Computed properties of In2BiCl (Pmn21)

This crystal was derived from In2AsCl (Pmn21; itself made from InS by substitution) by replacing As by Bi.

How was it computed?
The DFT code relaxed the cell in PBEsol, with the DFT code's soft PAW datasets, plane waves to 420 eV, Gaussian smearing of 0.02 eV. That geometry also served for the hybrid HSE06. A copy was also relaxed with the machine-learned potential MACE-MPA-0+D3(BJ).

Computing times, on virtual CPUs of a shared Intel Xeon (Granite Rapids) server
Method | k-points | One run
PBEsol | 6×3×5 | 71 s on 1 CPU
r2SCAN+D3(BJ) | 6×3×5 | 68 s on 1 CPU
HSE06 | 4×2×3 | 5.1 min on 1 CPU
MACE-MPA-0+D3(BJ) | n/a | under 1 s on 1 CPU
One run is the wall time to compute the 8-atom cell from scratch, at fixed geometry with those k-points, plus any analysis of its bands, orbitals and charges, which differs between methods.

The HSE06 k-mesh misses a band edge, which was reached by a step of 0.42 eV along the PBEsol bands. Spin-orbit coupling is left out of the properties listed below, though the crystal holds Bi.

Where are the atoms?
The crystal is orthorhombic (Pmn21). Its primitive cell in JSON:
{"lattice_angstrom": [[4.6392, 0.0, 0.0], [0.0, 9.2632, 0.0], [0.0, 0.0, 5.521]], "species": ["Cl", "Cl", "Bi", "Bi", "In", "In", "In", "In"], "fractional": [[0.0, 0.0155, 0.368], [0.5, 0.9845, 0.868], [0.0, 0.301, 0.8313], [0.5, 0.699, 0.3313], [0.0, 0.8154, 0.7164], [0.0, 0.5745, 0.0843], [0.5, 0.1846, 0.2164], [0.5, 0.4255, 0.5843]]}

What is known of its stability?
At 0 K, PBEsol finds no imaginary vibration at the zone centre, though r2SCAN+D3(BJ) in a DFT program finds a vibration that is very soft or unstable.

What does the calculation predict?
Band gap (eV): PBEsol gives 0.23, HSE06 gives 0.54
Formation energy (eV/atom): PBEsol gives −0.346, MACE-MPA-0+D3(BJ) gives −0.396
Volume per atom (Å³): PBEsol gives 29.66, MACE-MPA-0+D3(BJ) gives 28.71
Bulk modulus (GPa): PBEsol gives 25, MACE-MPA-0+D3(BJ) gives 13